Relaxed structures: Hf3TiCN3

In Hf3TiCN3, every Hf atom was replaced by Nb, Ta or W. Each began in the structure of Hf3TiCN3, and the atoms and the lattice relaxed within its symmetry.

Hf3TiCN3 (P4mm), relaxed in r2SCAN:
{"group": "P4mm", "cell": {"a": 3.185, "c": 8.984}, "sites": [["C", "1a", 0, 0, 0.2447], ["Hf", "1a", 0, 0, 0.4935], ["Hf", "1b", 0.5, 0.5, 0.239], ["Hf", "1b", 0.5, 0.5, 0.7612], ["N", "1a", 0, 0, 0.7533], ["N", "1b", 0.5, 0.5, 0.5051], ["N", "1b", 0.5, 0.5, 0.9979], ["Ti", "1a", 0, 0, 0.0054]]}

Hf3TiCN3 (P4mm), relaxed in PBEsol:
{"group": "P4mm", "cell": {"a": 3.165, "c": 8.926}, "sites": [["C", "1a", 0, 0, 0.2438], ["Hf", "1a", 0, 0, 0.4952], ["Hf", "1b", 0.5, 0.5, 0.2403], ["Hf", "1b", 0.5, 0.5, 0.76], ["N", "1a", 0, 0, 0.7543], ["N", "1b", 0.5, 0.5, 0.5038], ["N", "1b", 0.5, 0.5, 0.9986], ["Ti", "1a", 0, 0, 0.004]]}

Nb3TiCN3 (P4mm), unstable to distortion according to a learned potential, relaxed in PBEsol:
{"group": "P4mm", "cell": {"a": 3.083, "c": 8.728}, "sites": [["C", "1a", 0, 0, 0.2457], ["N", "1a", 0, 0, 0.757], ["N", "1b", 0.5, 0.5, 0.4997], ["N", "1b", 0.5, 0.5, 0.9988], ["Nb", "1a", 0, 0, 0.4979], ["Nb", "1b", 0.5, 0.5, 0.2454], ["Nb", "1b", 0.5, 0.5, 0.7536], ["Ti", "1a", 0, 0, 0.002]]}

Ta3TiCN3 (P4mm), unstable to distortion according to a learned potential, relaxed in PBEsol:
{"group": "P4mm", "cell": {"a": 3.08, "c": 8.724}, "sites": [["C", "1a", 0, 0, 0.2469], ["N", "1a", 0, 0, 0.755], ["N", "1b", 0.5, 0.5, 0.5004], ["N", "1b", 0.5, 0.5, 0.9991], ["Ta", "1a", 0, 0, 0.4968], ["Ta", "1b", 0.5, 0.5, 0.2427], ["Ta", "1b", 0.5, 0.5, 0.7569], ["Ti", "1a", 0, 0, 0.0023]]}

W3TiCN3 (P4mm), relaxed in PBEsol:
{"group": "P4mm", "cell": {"a": 2.957, "c": 9.107}, "sites": [["C", "1a", 0, 0, 0.2336], ["N", "1a", 0, 0, 0.7289], ["N", "1b", 0.5, 0.5, 0.0146], ["N", "1b", 0.5, 0.5, 0.5397], ["Ti", "1a", 0, 0, 0.9925], ["W", "1a", 0, 0, 0.4691], ["W", "1b", 0.5, 0.5, 0.2449], ["W", "1b", 0.5, 0.5, 0.7768]]}

W3TiCN3 (P4mm), held on the lattice of Hf3TiCN3, relaxed in r2SCAN:
{"group": "P4mm", "cell": {"a": 3.185, "c": 8.984}, "sites": [["C", "1a", 0, 0, 0.2379], ["N", "1a", 0, 0, 0.7542], ["N", "1b", 0.5, 0.5, 0.0099], ["N", "1b", 0.5, 0.5, 0.5303], ["Ti", "1a", 0, 0, 0.9938], ["W", "1a", 0, 0, 0.464], ["W", "1b", 0.5, 0.5, 0.2408], ["W", "1b", 0.5, 0.5, 0.7691]]}

W3TiCN3 (P4mm), held on the lattice of Hf3TiCN3, relaxed in PBEsol:
{"group": "P4mm", "cell": {"a": 3.165, "c": 8.926}, "sites": [["C", "1a", 0, 0, 0.2385], ["N", "1a", 0, 0, 0.7508], ["N", "1b", 0.5, 0.5, 0.0101], ["N", "1b", 0.5, 0.5, 0.5296], ["Ti", "1a", 0, 0, 0.994], ["W", "1a", 0, 0, 0.4671], ["W", "1b", 0.5, 0.5, 0.2404], ["W", "1b", 0.5, 0.5, 0.7694]]}
